Relaxed structures: MgZn5S6

In MgZn5S6, one S atom in 18 (site 4 of 6) was replaced by P, Se or I. All runs used one cell of 36 atoms, in which the atoms and the lattice relaxed.

MgZn5S6 (P3m1), relaxed in PBE (GPAW):
{"group": "P3m1", "cell": {"a": 3.874, "c": 19.043}, "sites": [["Mg", "1a", 0, 0, 0.6666], ["S", "1a", 0, 0, 0.2073], ["S", "1a", 0, 0, 0.5369], ["S", "1b", "1/3", "2/3", 0.0429], ["S", "1b", "1/3", "2/3", 0.7138], ["S", "1c", "2/3", "1/3", 0.3716], ["S", "1c", "2/3", "1/3", 0.8781], ["Zn", "1a", 0, 0, 0.331], ["Zn", "1b", "1/3", "2/3", 0.1667], ["Zn", "1b", "1/3", "2/3", 0.8374], ["Zn", "1c", "2/3", "1/3", 0.0021], ["Zn", "1c", "2/3", "1/3", 0.4954]]}

P substituting for S (site 4 of 6) in MgZn5S6 (P3m1), 1 in 18, spin-polarized, relaxed in PBE (GPAW):
{"group": "P31m", "cell": {"a": 6.701, "c": 19.186}, "sites": [["Mg", "3c", 0, 0.6618, 0.6635], ["P", "1a", 0, 0, 0.7176], ["S", "1a", 0, 0, 0.0438], ["S", "2b", "1/3", "2/3", 0.0444], ["S", "2b", "1/3", "2/3", 0.7152], ["S", "3c", 0, 0.3332, 0.3707], ["S", "3c", 0, 0.3345, 0.8805], ["S", "3c", 0, 0.6654, 0.535], ["S", "3c", 0, 0.6668, 0.2075], ["Zn", "1a", 0, 0, 0.1666], ["Zn", "1a", 0, 0, 0.8378], ["Zn", "2b", "1/3", "2/3", 0.167], ["Zn", "2b", "1/3", "2/3", 0.8394], ["Zn", "3c", 0, 0.3326, 0.4934], ["Zn", "3c", 0, 0.3341, 0.0033], ["Zn", "3c", 0, 0.6667, 0.3301]]}

Se substituting for S (site 4 of 6) in MgZn5S6 (P3m1), 1 in 18, relaxed in PBE (GPAW):
{"group": "P31m", "cell": {"a": 6.727, "c": 19.113}, "sites": [["Mg", "3c", 0, 0.6545, 0.6644], ["S", "1a", 0, 0, 0.0433], ["S", "2b", "1/3", "2/3", 0.0439], ["S", "2b", "1/3", "2/3", 0.7147], ["S", "3c", 0, 0.3332, 0.3707], ["S", "3c", 0, 0.3351, 0.8797], ["S", "3c", 0, 0.6655, 0.5353], ["S", "3c", 0, 0.6668, 0.2072], ["Se", "1a", 0, 0, 0.7136], ["Zn", "1a", 0, 0, 0.1668], ["Zn", "1a", 0, 0, 0.842], ["Zn", "2b", "1/3", "2/3", 0.1672], ["Zn", "2b", "1/3", "2/3", 0.8383], ["Zn", "3c", 0, 0.333, 0.4941], ["Zn", "3c", 0, 0.3342, 0.0033], ["Zn", "3c", 0, 0.6666, 0.3306]]}

I substituting for S (site 4 of 6) in MgZn5S6 (P3m1), 1 in 18, relaxed in PBE (GPAW):
{"group": "P31m", "cell": {"a": 6.782, "c": 19.371}, "sites": [["I", "1a", 0, 0, 0.715], ["Mg", "3c", 0, 0.6192, 0.6556], ["S", "1a", 0, 0, 0.044], ["S", "2b", "1/3", "2/3", 0.0462], ["S", "2b", "1/3", "2/3", 0.7152], ["S", "3c", 0, 0.3332, 0.3683], ["S", "3c", 0, 0.3402, 0.8829], ["S", "3c", 0, 0.6661, 0.5312], ["S", "3c", 0, 0.6672, 0.2068], ["Zn", "1a", 0, 0, 0.1674], ["Zn", "1a", 0, 0, 0.8682], ["Zn", "2b", "1/3", "2/3", 0.1687], ["Zn", "2b", "1/3", "2/3", 0.8417], ["Zn", "3c", 0, 0.334, 0.4898], ["Zn", "3c", 0, 0.3373, 0.0071], ["Zn", "3c", 0, 0.6667, 0.3288]]}
